Relaxed structures: MoAlB

In MoAlB, one Al atom in 10 was replaced by Ga, Cd or Pb. All runs used one cell of 30 atoms, in which the atoms and the lattice relaxed.

Ga substituting for Al in MoAlB (Cmcm), 1 in 10, relaxed in PBEsol (VASP):
30
Lattice="-3.1875 0 -6.1928 6.3748 0 -3.0963 1.5937 -6.9756 3.0964" pbc="T T T"
Mo -0.001 -1.244 -6.965
Mo 3.189 -1.246 -6.968
Mo 4.781 -5.726 -5.416
Al -1.579 -2.769 -5.422
Al 1.596 -2.771 -5.402
Al 4.779 -2.771 -5.435
B -1.594 -0.469 -5.42
B 1.595 -0.472 -5.418
B 4.779 -0.472 -5.419
B 0 -6.512 -3.87
B 3.186 -6.507 -3.871
Al 0 -4.216 -3.87
Al 3.195 -4.2 -3.862
Mo 0 -1.238 -3.87
Mo 3.186 -1.246 -3.869
Mo 1.598 -5.731 -2.323
Mo 4.781 -5.748 -2.322
Al 1.579 -2.769 -2.319
Ga 4.781 -2.783 -2.322
B 1.594 -0.469 -2.321
B 4.781 -0.448 -2.322
B -0.002 -6.509 -0.776
B 3.189 -6.509 -0.772
B 6.377 -6.507 -0.774
Al -0.008 -4.201 -0.768
Al 3.195 -4.201 -0.78
Al 6.367 -4.2 -0.783
Mo 0 -1.244 -0.776
Mo 1.589 -5.731 0.774
Mo 4.781 -5.726 0.771

Cd substituting for Al in MoAlB (Cmcm), 1 in 10, relaxed in PBEsol (VASP):
30
Lattice="-3.1859 0 -6.193 6.3739 0 -3.0976 1.5929 -7.0896 3.0965" pbc="T T T"
Mo 3.211 -1.224 -6.951
Mo -0.02 -1.217 -6.945
Mo 4.784 -5.838 -5.42
Al -1.59 -2.786 -5.424
Al 1.597 -2.789 -5.415
Al 4.778 -2.789 -5.424
B -1.589 -0.464 -5.418
B 1.593 -0.472 -5.419
B 4.782 -0.472 -5.42
B 0.001 -6.61 -3.871
B 3.189 -6.622 -3.872
Al 0.001 -4.288 -3.871
Al 3.164 -4.306 -3.889
Mo 0.001 -1.24 -3.871
Mo 3.164 -1.224 -3.889
Mo 4.78 -5.876 -2.323
Mo 1.593 -5.838 -2.322
Cd 4.78 -2.925 -2.323
Al 1.591 -2.786 -2.318
B 1.59 -0.464 -2.324
B 4.78 -0.45 -2.323
B 0.001 -6.617 -0.772
B 3.185 -6.617 -0.776
B 6.371 -6.622 -0.774
Al 0.02 -4.306 -0.796
Al 3.167 -4.306 -0.753
Al 6.397 -4.306 -0.758
Mo 0.021 -1.217 -0.796
Mo 1.594 -5.838 0.774
Mo 4.777 -5.838 0.774

Pb substituting for Al in MoAlB (Cmcm), 1 in 10, relaxed in PBEsol (VASP):
30
Lattice="-3.2095 0 -6.2401 6.4168 0 -3.119 1.6047 -7.0638 3.1201" pbc="T T T"
Mo -0.021 -1.229 -7
Mo 3.227 -1.231 -6.999
Al 3.281 -4.31 -6.936
Al 4.835 -2.776 -5.48
B -1.596 -0.465 -5.46
B 1.608 -0.465 -5.457
B 4.808 -0.465 -5.461
Mo 4.829 -5.803 -5.446
Al -1.594 -2.773 -5.439
Al 1.58 -2.776 -5.439
Al 3.135 -4.31 -3.983
B -0.001 -6.596 -3.9
B 3.209 -6.593 -3.891
Al -0.001 -4.284 -3.9
Mo -0.001 -1.235 -3.9
Mo 3.189 -1.231 -3.92
Mo 1.617 -5.814 -2.351
Al 1.593 -2.773 -2.361
Mo 4.813 -5.827 -2.339
Pb 4.813 -2.915 -2.339
B 1.595 -0.465 -2.339
B 4.813 -0.366 -2.339
Al 0.09 -4.311 -0.856
B 0.003 -6.598 -0.778
B 3.206 -6.598 -0.781
B 6.416 -6.593 -0.787
Mo 0.02 -1.229 -0.8
Al 3.119 -4.311 -0.704
Mo 1.592 -5.814 0.792
Mo 4.797 -5.803 0.767
